Relaxed structures: Sn2ZrF8

In Sn2ZrF8, one Sn atom in 6 was replaced by Al, Au or Bi. All runs used one cell of 33 atoms, in which the atoms and the lattice relaxed.

Au substituting for Sn in Sn2ZrF8 (C2/m), 1 in 6, spin-polarized, relaxed in rVV10:
33
Lattice="0 7.6504 0 -6.6893 3.8252 4.6684 8.6667 0 4.836" pbc="T T T"
F -1.073 3.825 0.804
F 0.923 1.458 1.141
F 0.923 6.193 1.141
Sn 1.122 3.825 1.597
Sn -2.595 3.825 3.151
F 0.173 7.65 3.415
F 2.592 2.423 3.541
F -4.979 3.825 3.482
F 2.592 5.228 3.541
F -2.334 6.213 3.501
F -2.334 9.088 3.501
F 5.148 3.825 3.631
Au 2.319 7.65 3.552
F -0.423 3.825 4.04
F -5.554 7.65 3.982
F 4.368 7.65 4.099
Zr -6.614 3.825 4.673
Zr 3.465 3.825 4.741
Zr -1.483 7.65 4.673
F -2.713 3.825 5.346
F -0.57 6.214 5.792
F -3.145 7.65 5.779
F -0.57 9.087 5.792
F 4.3 2.35 5.899
F 1.779 3.825 5.874
F 4.3 5.301 5.899
F 7.005 7.65 5.853
F 2.288 7.65 6.147
Sn -0.599 3.825 6.243
Sn 4.541 7.65 6.369
Sn 0.985 7.65 8.06
F 1.222 5.299 8.323
F 1.222 10.001 8.323

Bi substituting for Sn in Sn2ZrF8 (C2/m), 1 in 6, spin-polarized, relaxed in rVV10:
33
Lattice="0 7.6522 0 -6.8958 3.8261 4.6812 8.9387 0 4.8612" pbc="T T T"
F -1.037 3.826 0.838
F 0.929 1.407 1.252
F 0.929 6.245 1.252
Sn 1.073 3.826 1.562
Sn -2.683 3.826 3.16
Bi 2.408 7.652 3.298
F -0.133 7.652 3.394
F 2.765 2.326 3.605
F 5.223 3.826 3.619
F 2.765 5.326 3.605
F -2.556 6.201 3.586
F -2.556 9.104 3.586
F -5.03 3.826 3.652
F -0.434 3.826 4.002
F -5.74 7.652 4.02
F 4.487 7.652 4.197
Zr -6.797 3.826 4.663
Zr -1.66 7.652 4.73
Zr 3.617 3.826 4.78
F -2.673 3.826 5.357
F 7.244 7.652 5.723
F 1.839 3.826 5.763
F -0.678 6.211 5.8
F -0.678 9.094 5.8
F -3.312 7.652 5.866
F 4.414 2.391 5.978
F 4.414 5.261 5.978
Sn -0.545 3.826 6.183
F 2.538 7.652 6.2
Sn 4.713 7.652 6.452
Sn 1.055 7.652 8.013
F 1.476 5.3 8.292
F 1.476 10.004 8.292

Bi substituting for Sn in Sn2ZrF8 (C2/m), 1 in 6, spin-polarized, relaxed in r2SCAN+rVV10:
33
Lattice="0 7.4866 0 -6.8333 3.7433 4.8209 8.8167 0 4.9459" pbc="T T T"
F -0.948 3.743 0.694
F 0.93 1.381 1.215
F 0.93 6.106 1.215
Sn 1.052 3.743 1.504
Sn -2.6 3.743 3.331
F -0.295 7.487 3.404
Bi 2.233 7.487 3.477
F 5.027 3.743 3.745
F 2.623 2.261 3.761
F -4.809 3.743 3.803
F 2.623 5.225 3.761
F -2.623 6.021 3.818
F -2.623 8.952 3.818
F -5.646 7.487 4.19
F -0.441 3.743 4.256
F 4.257 7.487 4.404
Zr -6.628 3.743 4.718
Zr 3.48 3.743 4.919
Zr -1.692 7.487 4.866
F -2.649 3.743 5.444
F 7.186 7.487 5.53
F 1.705 3.743 5.904
F -0.659 6.055 5.853
F -0.659 8.918 5.853
F -3.287 7.487 6.047
F 4.233 2.305 6.104
F 4.233 5.181 6.104
Sn -0.584 3.743 6.335
F 2.569 7.487 6.494
Sn 4.666 7.487 6.524
Sn 1.102 7.487 8.217
F 1.691 5.242 8.419
F 1.691 9.731 8.419
